Relaxed structures: Mo4S5Se3

In Mo4S5Se3, every Mo atom was replaced by Sn, W or Re. Each began in the structure of Mo4S5Se3, and the atoms and the lattice relaxed within its symmetry.

Sn4S5Se3 (Cm), relaxed in PBE+D3(BJ) (VASP):
{"group": "Cm", "cell": {"a": 24.419, "b": 3.733, "c": 6.462, "beta": 105.26}, "sites": [["S", "2a", 0.0636, 0.5, 0.3961], ["S", "2a", 0.1873, 0.5, 0.8537], ["S", "2a", 0.1878, 0, 0.3544], ["S", "2a", 0.44, 0, 0.6051], ["S", "2a", 0.4402, 0.5, 0.1079], ["Se", "2a", 0.0567, 0, 0.891], ["Se", "2a", 0.3089, 0, 0.1416], ["Se", "2a", 0.3092, 0.5, 0.644], ["Sn", "2a", 0.1251, 0, 0.6233], ["Sn", "2a", 0.1256, 0.5, 0.1275], ["Sn", "2a", 0.3774, 0.5, 0.3772], ["Sn", "2a", 0.3782, 0, 0.8783]]}

W4S5Se3 (Cm), relaxed in PBE+D3(BJ) (VASP):
{"group": "Cm", "cell": {"a": 25.382, "b": 3.2, "c": 5.54, "beta": 102.6}, "sites": [["S", "2a", 0.0628, 0.5, 0.2297], ["S", "2a", 0.1879, 0, 0.8542], ["S", "2a", 0.189, 0.5, 0.3564], ["S", "2a", 0.4402, 0, 0.7739], ["S", "2a", 0.4404, 0.5, 0.2728], ["Se", "2a", 0.0561, 0, 0.7229], ["Se", "2a", 0.308, 0.5, 0.1413], ["Se", "2a", 0.3081, 0, 0.6413], ["W", "2a", 0.1258, 0, 0.4566], ["W", "2a", 0.1258, 0.5, 0.962], ["W", "2a", 0.3778, 0, 0.0446], ["W", "2a", 0.3779, 0.5, 0.5442]]}

Sn4S5Se3 (Cm), held on the lattice of Mo4S5Se3, relaxed in PBE+D3(BJ) (VASP):
{"group": "Cm", "cell": {"a": 25.249, "b": 3.196, "c": 5.533, "beta": 102.64}, "sites": [["S", "2a", 0.0298, 0, 0.6681], ["S", "2a", 0.0556, 0.5, 0.1336], ["S", "2a", 0.282, 0.5, 0.1847], ["S", "2a", 0.2994, 0, 0.6631], ["S", "2a", 0.4411, 0, 0.8627], ["Se", "2a", 0.2061, 0.5, 0.3459], ["Se", "2a", 0.2246, 0, 0.8141], ["Se", "2a", 0.4716, 0.5, 0.3267], ["Sn", "2a", 0.1104, 0, 0.443], ["Sn", "2a", 0.1341, 0.5, 0.9231], ["Sn", "2a", 0.3612, 0, 0.0774], ["Sn", "2a", 0.3843, 0.5, 0.5577]]}
